Ta2Ir5RuGe4 (I4/mmm)

This crystal was built from TaRu3Si2 (P4/mmm) by replacing 83.3% of the Ru by Ir in an ordered pattern, then replacing Si by Ge.

How was it computed?
Our DFT code relaxed the cell in r2SCAN, with our DFT code's soft PAW datasets, plane waves to 500 eV, Gaussian smearing of 0.1 eV. A copy was also relaxed with the hybrid HSE06 (our DFT code), PBEsol (our DFT code) and the machine-learned potential MACE-MPA-0.

Computing times, on virtual CPUs of a shared AMD EPYC server
Method | k-points | One run
r2SCAN (our DFT code) | 7×7×7 | 83 s on 1 CPU
r2SCAN (VASP) | 7×7×7 | not given
PBEsol (our DFT code) | 7×7×7 | 52 s on 1 CPU
TM (VASP) | 7×7×7 | not given
r2SCAN+SOC (our DFT code) | 7×7×7 | 2.9 min on 2 CPUs
HSE06 (our DFT code) | 7×7×7 | 56 s on 12 CPUs
HISS (our DFT code) | 7×7×7 | 61 s on 12 CPUs
MACE-MPA-0 | n/a | under 1 s on 1 CPU
One run is the wall time to compute the 12-atom cell from scratch, at fixed geometry with those k-points, plus any analysis of its bands, orbitals and charges, which differs between methods.

HSE06 tends to make a metal's bands too wide and its moments too large, so a GGA is often nearer to measurement. The density of states is a broadened average over interpolated bands, and can be 20% or more from the value at the Fermi level itself.

Where are the atoms?
The crystal is tetragonal (I4/mmm). Its primitive cell in extended XYZ format, in Å:
12
Lattice="-2.9066 2.9066 0 -2.9066 -2.9066 0 2.9066 0 10.3821" pbc="T T T"
Ge 0 0 3.564
Ge -2.907 0 3.564
Ge 0 0 6.818
Ge -2.907 0 6.818
Ir -1.453 -1.453 5.191
Ir -1.453 -1.453 1.903
Ir -1.453 1.453 2.022
Ir -1.453 -1.453 8.479
Ir -1.453 1.453 8.36
Ru -1.453 1.453 5.191
Ta 0 0 0
Ta -2.907 0 0

What is known of its stability?
At 0 K, PBEsol finds no imaginary vibration at the zone centre.

What does the calculation predict?
Property | r2SCAN | HSE06 | PBEsol | MACE-MPA-0
Formation energy (eV/atom) | −0.281 | −0.427 | −0.324 | −0.311
Volume per atom (Å³) | 14.62 | 14.47 | 14.47 | 14.79
Bulk modulus (GPa) | n/a | n/a | n/a | 272
Density of states within 0.4 eV of E_F (states/eV per atom) | 0.40 | 0.28 | 0.44 | n/a
Highest phonon at Γ (cm⁻¹) | n/a | n/a | 256 | 202

It has no band gap in r2SCAN, and the states at the Fermi level are mainly Ir d and Ta d. It has none in HSE06 or HISS either.